Relaxed structures: InGaAlP3

One point defect at a time was put into InGaAlP3: In-on-Al antisite; P vacancy (next to 3 Al and 1 Ga); In vacancy. The perfect cell has 24 atoms. Its lattice was held, and the atoms relaxed.

A neutral In-on-Al antisite in InGaAlP3 (P3m1), 24-atom cell, relaxed in PBEsol (VASP):
{"group": "P3m1", "cell": {"a": 7.904, "c": 9.724}, "sites": [["Al", "3d", 0.5002, 0.0003, 0.9926], ["Ga", "1c", "2/3", "1/3", 0.6768], ["Ga", "3d", 0.1681, 0.3362, 0.6702], ["In", "1a", 0, 0, 0.9941], ["In", "1b", "1/3", "2/3", 0.3308], ["In", "3d", 0.3377, 0.1688, 0.3392], ["P", "1a", 0, 0, 0.251], ["P", "1b", "1/3", "2/3", 0.59], ["P", "1c", "2/3", "1/3", 0.9184], ["P", "3d", 0.1741, 0.3482, 0.9116], ["P", "3d", 0.3351, 0.1675, 0.5989], ["P", "3d", 0.5007, 0.0013, 0.2338]]}

A neutral P vacancy (next to 3 Al and 1 Ga) in InGaAlP3 (P3m1), 24-atom cell, spin-polarized, relaxed in PBEsol (VASP):
{"group": "P3m1", "cell": {"a": 7.904, "c": 9.724}, "sites": [["Al", "1b", "1/3", "2/3", 0.9984], ["Al", "3d", 0.3358, 0.1679, 0.983], ["Ga", "1a", 0, 0, 0.726], ["Ga", "3d", 0.0037, 0.5018, 0.6678], ["In", "1c", "2/3", "1/3", 0.3252], ["In", "3d", 0.164, 0.328, 0.3402], ["P", "1b", "1/3", "2/3", 0.2433], ["P", "1c", "2/3", "1/3", 0.5918], ["P", "3d", 0.0033, 0.5016, 0.9125], ["P", "3d", 0.161, 0.322, 0.6035], ["P", "3d", 0.3275, 0.1638, 0.2258]]}

A neutral In vacancy in InGaAlP3 (P3m1), 24-atom cell, relaxed in PBEsol (VASP):
{"group": "P3m1", "cell": {"a": 7.904, "c": 9.724}, "sites": [["Al", "1c", "2/3", "1/3", 0.9878], ["Al", "3d", 0.1644, 0.3288, 0.0017], ["Ga", "1b", "1/3", "2/3", 0.6774], ["Ga", "3d", 0.3253, 0.1627, 0.6662], ["In", "3d", 0.0105, 0.5052, 0.3291], ["P", "1a", 0, 0, 0.58], ["P", "1b", "1/3", "2/3", 0.9265], ["P", "1c", "2/3", "1/3", 0.2331], ["P", "3d", 0.0006, 0.5003, 0.5949], ["P", "3d", 0.1399, 0.2798, 0.2467], ["P", "3d", 0.3303, 0.1652, 0.9146]]}
